Relaxed structures: HfSi2O6

Shear strain was applied to HfSi2O6 between [100] and [010]. The strain is the decrease of the right angle between them, in hundredths of a radian. Indices refer to the conventional cell of the ordered crystal (C222). Only the atoms relaxed in the strained cells.

HfSi2O6 (C222), +1.8% shear strain between [100] and [010], relaxed in LDA (VASP):
{"group": "P2", "cell": {"a": 5.156, "b": 5.954, "c": 5.483, "beta": 117.01}, "sites": [["Hf", "1c", 0.5, 0.0032, 0], ["O", "2e", 0.1757, 0.1873, 0.7672], ["O", "2e", 0.2248, 0.4991, 0.4475], ["O", "2e", 0.4118, 0.8128, 0.2336], ["Si", "1b", 0, 0.3426, 0.5], ["Si", "1d", 0.5, 0.6557, 0.5]]}

HfSi2O6 (C222), +3.6% shear strain between [100] and [010], relaxed in LDA (VASP):
{"group": "P2", "cell": {"a": 5.157, "b": 5.954, "c": 5.442, "beta": 116.2}, "sites": [["Hf", "1c", 0.5, 0.0065, 0], ["O", "2e", 0.1746, 0.1872, 0.7676], ["O", "2e", 0.2258, 0.4983, 0.4475], ["O", "2e", 0.4133, 0.813, 0.2339], ["Si", "1b", 0, 0.3418, 0.5], ["Si", "1d", 0.5, 0.655, 0.5]]}

HfSi2O6 (C222), +5.4% shear strain between [100] and [010], relaxed in LDA (VASP):
{"group": "P2", "cell": {"a": 5.158, "b": 5.954, "c": 5.401, "beta": 115.38}, "sites": [["Hf", "1c", 0.5, 0.0097, 0], ["O", "2e", 0.1734, 0.1871, 0.7679], ["O", "2e", 0.2268, 0.4974, 0.4475], ["O", "2e", 0.4148, 0.8131, 0.2343], ["Si", "1b", 0, 0.3409, 0.5], ["Si", "1d", 0.5, 0.6542, 0.5]]}
